Relaxed structures: MgTiO3

In MgTiO3, a fraction x of the Ti atoms was replaced by Sn. Every composition used one cell of 10 atoms with 2 of these sites, and the atoms and the lattice relaxed.

MgTiO3 (R-3), relaxed in LDA+U (SIESTA):
{"group": "R-3", "cell": {"a": 5.059, "c": 13.754}, "sites": [["Mg", "6c", 0, 0, 0.3567], ["O", "18f", 0.0195, 0.7076, 0.7531], ["Ti", "6c", 0, 0, 0.1474]]}

Mg2TiSnO6 (R3), relaxed in LDA+U (SIESTA):
{"group": "R3", "cell": {"a": 5.174, "c": 13.842}, "sites": [["Mg", "3a", 0, 0, 0.3555], ["Mg", "3a", 0, 0, 0.6428], ["O", "9b", 0.0399, 0.3476, 0.9159], ["O", "9b", 0.0447, 0.6718, 0.419], ["Sn", "3a", 0, 0, 0.1432], ["Ti", "3a", 0, 0, 0.8538]]}

MgSnO3 (R-3), relaxed in LDA+U (SIESTA):
{"group": "R-3", "cell": {"a": 5.282, "c": 13.954}, "sites": [["Mg", "6c", 0, 0, 0.3572], ["O", "18f", 0.0033, 0.7046, 0.7499], ["Sn", "6c", 0, 0, 0.1449]]}
